W6S8TeSe3 (Cm)

W6S8TeSe3 was built from W3S4Se2 (P-6m2) by replacing 25% of the Se by Te in an ordered pattern.

How was it computed?
VASP relaxed the cell in rev-vdW-DF2, with PBE PAW potentials (S, Se, Te, W_sv), a 450 eV cutoff, Gaussian smearing of 0.02 eV.

Computing times, on virtual CPUs of a shared AMD EPYC server
Method | k-points | One run
rev-vdW-DF2 (VASP) | 6×6×6 | 3.8 min on 16 CPUs
r2SCAN+D3(BJ) (VASP) | 6×6×6 | 4.4 min on 16 CPUs
One run is the wall time to compute the 18-atom cell from scratch, at fixed geometry with those k-points, plus any analysis of its bands, orbitals and charges, which differs between methods.

Spin-orbit coupling is left out of the properties listed below, though the crystal holds Te and W. The formation energy's elemental references include the S8 molecule.

What does the calculation predict?
Method | Band gap (eV) | Formation energy (eV/atom) | Volume per atom (Å³) | Harmonic-mean electron mass (m_e)
rev-vdW-DF2 | 0.76 | −0.753 | 19.78 | 0.444

In rev-vdW-DF2 the gap is direct in this ordered cell; the valence edge is mainly W d; the conduction edge is mainly W d.

Where are the atoms?
The crystal is monoclinic (Cm). Its primitive cell in POSCAR format:
W6S8TeSe3
1.0
-3.2294 0 0
0 5.5853 0.0012
1.6147 -2.797 -19.7365
S Te Se W
8 1 3 6
Direct
0.8742 0.872 0.7483
0.3741 0.3737 0.7481
0.6244 0.6248 0.2488
0.1244 0.1248 0.2489
0.7951 0.7939 0.5903
0.2952 0.2934 0.5904
0.7034 0.704 0.4067
0.2034 0.204 0.4068
0.9529 0.2869 0.9058
0.459 0.7928 0.9179
0.5462 0.8815 0.0924
0.0456 0.3792 0.0912
0.0025 0.001 0.0049
0.5026 0.5056 0.0052
0.8347 0.1665 0.6694
0.3346 0.6668 0.6691
0.6639 0.9979 0.3279
0.1639 0.4979 0.3279